Mg2Si3 (Pnnm)

This crystal was built from Mg2C3 (Pnnm) by replacing C by Si.

Method
r2SCAN: meta-GGA DFT (our DFT code), gave the structure
PBEsol: plane-wave DFT (Quantum ESPRESSO), relaxed for itself
PET-OMat-S: machine-learned potential, relaxed for itself
TPSS: meta-GGA DFT (VASP), relaxed for itself

Computing times, on virtual CPUs of a shared AMD EPYC server
Method | k-points | One run
r2SCAN (our DFT code) | 5×4×8 | 40 s on 1 CPU
r2SCAN (VASP) | 5×4×8 | not given
PBEsol (Quantum ESPRESSO) | 5×4×8 | not given
TPSS (VASP) | 5×4×8 | not given
rMS-RPBEl (VASP) | 5×4×8 | not given
HSE06 (our DFT code) | 3×3×4 | 50 s on 1 CPU
HISS (our DFT code) | 3×3×4 | 52 s on 1 CPU
PET-OMat-S | n/a | under 1 s on 1 CPU
One run is the wall time to compute the 10-atom cell from scratch, at fixed geometry with those k-points, plus any analysis of its bands, orbitals and charges, which differs between methods.

An atom moved by 1.3 Å as the cell relaxed, so its bonds may not be those that it was built with. The cell's proportions changed by 58% as it relaxed. A machine-learned potential finds that this structure, once disturbed, distorts and gains at least 136 meV per atom. The density of states is a broadened average over interpolated bands, and can be 20% or more from the value at the Fermi level itself.

Properties
Property | r2SCAN | PBEsol | PET-OMat-S | TPSS
Formation energy (eV/atom) | 0.322 | 0.229 | 0.245 | 0.250
Volume per atom (Å³) | 19.25 | 18.91 | 19.25 | 19.34
Density of states at E_F (states/eV per atom) | 0.43 | 0.46 | n/a | 0.46

It has no band gap in r2SCAN, and the states at the Fermi level are mainly Si p. With 7×6×10 k-points in place of 5×4×8, r2SCAN gives a density of states at E_F of 0.50 states/eV per atom.

Stability
At 0 K, PET-OMat-S finds it unstable, with imaginary vibration at the zone centre (down to 123i cm⁻¹). In r2SCAN it is unstable against its elements.

Structure
The crystal is orthorhombic (Pnnm). Its primitive cell in extended XYZ format, in Å:
10
Lattice="6.4392 0 0 0 5.6977 0 0 0 5.2469" pbc="T T T"
Si 0 0 0
Si 3.22 2.849 2.623
Si 2.342 4.939 0
Si 4.097 0.759 0
Si 5.562 3.608 2.623
Si 0.877 2.09 2.623
Mg 1.754 2.232 0
Mg 4.685 3.466 0
Mg 4.974 0.617 2.623
Mg 1.465 5.081 2.623